Relaxed structures: AuBi3

The crystal structure of AuBi3 was changed from Fm-3m to P4/mmm or Pm-3m. The composition was held, and the atoms and the lattice relaxed within each structure's symmetry.

AuBi3 (Fm-3m), unstable to distortion according to a learned potential, relaxed in PBEsol (VASP):
{"group": "Fm-3m", "cell": {"a": 7.542}, "sites": [["Au", "4a", 0, 0, 0], ["Bi", "4b", 0, 0, 0.5], ["Bi", "8c", 0.25, 0.25, 0.25]]}

AuBi3 (Fm-3m), unstable to distortion according to a learned potential, relaxed in LDA (GPAW):
{"group": "Fm-3m", "cell": {"a": 7.475}, "sites": [["Au", "4a", 0, 0, 0], ["Bi", "4b", 0, 0, 0.5], ["Bi", "8c", 0.25, 0.25, 0.25]]}

AuBi3 (Fm-3m), unstable to distortion according to a learned potential, relaxed in r2SCAN (VASP):
{"group": "Fm-3m", "cell": {"a": 7.635}, "sites": [["Au", "4a", 0, 0, 0], ["Bi", "4b", 0, 0, 0.5], ["Bi", "8c", 0.25, 0.25, 0.25]]}

AuBi3 (Fm-3m), unstable to distortion according to a learned potential, relaxed in PBE (SIESTA):
{"group": "Fm-3m", "cell": {"a": 7.706}, "sites": [["Au", "4a", 0, 0, 0], ["Bi", "4b", 0, 0, 0.5], ["Bi", "8c", 0.25, 0.25, 0.25]]}

AuBi3 (P4/mmm), unstable to distortion according to a learned potential, relaxed in PBEsol (VASP):
{"group": "P4/mmm", "cell": {"a": 3.166, "c": 12.01}, "sites": [["Au", "1a", 0, 0, 0], ["Bi", "1b", 0, 0, 0.5], ["Bi", "2g", 0, 0, 0.2298]]}

AuBi3 (P4/mmm), unstable to distortion according to a learned potential, relaxed in LDA (GPAW):
{"group": "P4/mmm", "cell": {"a": 3.134, "c": 11.905}, "sites": [["Au", "1a", 0, 0, 0], ["Bi", "1b", 0, 0, 0.5], ["Bi", "2g", 0, 0, 0.2297]]}

AuBi3 (P4/mmm), unstable to distortion according to a learned potential, relaxed in r2SCAN (VASP):
{"group": "P4/mmm", "cell": {"a": 3.201, "c": 12.115}, "sites": [["Au", "1a", 0, 0, 0], ["Bi", "1b", 0, 0, 0.5], ["Bi", "2g", 0, 0, 0.229]]}

AuBi3 (P4/mmm), unstable to distortion according to a learned potential, relaxed in PBE (SIESTA):
{"group": "P4/mmm", "cell": {"a": 3.213, "c": 12.28}, "sites": [["Au", "1a", 0, 0, 0], ["Bi", "1b", 0, 0, 0.5], ["Bi", "2g", 0, 0, 0.2302]]}

AuBi3 (Pm-3m), unstable to distortion according to a learned potential, relaxed in PBEsol (VASP):
{"group": "Pm-3m", "cell": {"a": 4.753}, "sites": [["Au", "1a", 0, 0, 0], ["Bi", "3c", 0, 0.5, 0.5]]}

AuBi3 (Pm-3m), unstable to distortion according to a learned potential, relaxed in LDA (GPAW):
{"group": "Pm-3m", "cell": {"a": 4.712}, "sites": [["Au", "1a", 0, 0, 0], ["Bi", "3c", 0, 0.5, 0.5]]}

AuBi3 (Pm-3m), unstable to distortion according to a learned potential, relaxed in r2SCAN (VASP):
{"group": "Pm-3m", "cell": {"a": 4.812}, "sites": [["Au", "1a", 0, 0, 0], ["Bi", "3c", 0, 0.5, 0.5]]}

AuBi3 (Pm-3m), unstable to distortion according to a learned potential, relaxed in PBE (SIESTA):
{"group": "Pm-3m", "cell": {"a": 4.857}, "sites": [["Au", "1a", 0, 0, 0], ["Bi", "3c", 0, 0.5, 0.5]]}
